Relaxed structures: NbMoN2

In NbMoN2, one Mo atom in 8 was replaced by Mn, In or W. All runs used one cell of 32 atoms, in which the atoms and the lattice relaxed.

NbMoN2 (P-3m1), relaxed in PBEsol (VASP):
{"group": "P-3m1", "cell": {"a": 2.932, "c": 10.905}, "sites": [["Mo", "2d", "1/3", "2/3", 0.1243], ["N", "1a", 0, 0, 0], ["N", "1b", 0, 0, 0.5], ["N", "2c", 0, 0, 0.2448], ["Nb", "2d", "1/3", "2/3", 0.6266]]}

Mn substituting for Mo in NbMoN2 (P-3m1), 1 in 8, spin-polarized, relaxed in PBEsol (VASP):
{"group": "P3m1", "cell": {"a": 5.852, "c": 10.913}, "sites": [["Mn", "1a", 0, 0, 0.1328], ["Mo", "1b", "1/3", "2/3", 0.8754], ["Mo", "3d", 0.33, 0.165, 0.8772], ["Mo", "3d", 0.501, 0.002, 0.1237], ["N", "1c", "2/3", "1/3", 0.0017], ["N", "1c", "2/3", "1/3", 0.2423], ["N", "1c", "2/3", "1/3", 0.4996], ["N", "1c", "2/3", "1/3", 0.7568], ["N", "3d", 0.1659, 0.3317, 0.5003], ["N", "3d", 0.1667, 0.3334, 0.7544], ["N", "3d", 0.1705, 0.3411, 0.9964], ["N", "3d", 0.1709, 0.3418, 0.2467], ["Nb", "1a", 0, 0, 0.6265], ["Nb", "1b", "1/3", "2/3", 0.3742], ["Nb", "3d", 0.3321, 0.166, 0.372], ["Nb", "3d", 0.5, 0, 0.6261]]}

In substituting for Mo in NbMoN2 (P-3m1), 1 in 8, relaxed in PBEsol (VASP):
{"group": "P3m1", "cell": {"a": 5.873, "c": 11.05}, "sites": [["In", "1a", 0, 0, 0.129], ["Mo", "1b", "1/3", "2/3", 0.8689], ["Mo", "3d", 0.331, 0.1655, 0.8743], ["Mo", "3d", 0.5031, 0.0061, 0.1239], ["N", "1c", "2/3", "1/3", 0.0024], ["N", "1c", "2/3", "1/3", 0.2427], ["N", "1c", "2/3", "1/3", 0.5006], ["N", "1c", "2/3", "1/3", 0.7561], ["N", "3d", 0.1651, 0.3302, 0.5026], ["N", "3d", 0.1662, 0.3324, 0.7521], ["N", "3d", 0.1761, 0.3522, 0.9893], ["N", "3d", 0.177, 0.3541, 0.2543], ["Nb", "1a", 0, 0, 0.6266], ["Nb", "1b", "1/3", "2/3", 0.3808], ["Nb", "3d", 0.0001, 0.5, 0.6263], ["Nb", "3d", 0.3332, 0.1666, 0.3749]]}

W substituting for Mo in NbMoN2 (P-3m1), 1 in 8, relaxed in PBEsol (VASP):
{"group": "P3m1", "cell": {"a": 5.863, "c": 10.925}, "sites": [["Mo", "1b", "1/3", "2/3", 0.8779], ["Mo", "3d", 0.0002, 0.5001, 0.124], ["Mo", "3d", 0.3344, 0.1672, 0.8738], ["N", "1c", "2/3", "1/3", 0.2453], ["N", "1c", "2/3", "1/3", 0.5002], ["N", "1c", "2/3", "1/3", 0.7543], ["N", "1c", "2/3", "1/3", 0.999], ["N", "3d", 0.1619, 0.3238, 0.0008], ["N", "3d", 0.1648, 0.3296, 0.2445], ["N", "3d", 0.1671, 0.3342, 0.5001], ["N", "3d", 0.1678, 0.3355, 0.7553], ["Nb", "1a", 0, 0, 0.6269], ["Nb", "1b", "1/3", "2/3", 0.3729], ["Nb", "3d", 0.0001, 0.5001, 0.6265], ["Nb", "3d", 0.3339, 0.1669, 0.3743], ["W", "1a", 0, 0, 0.1256]]}
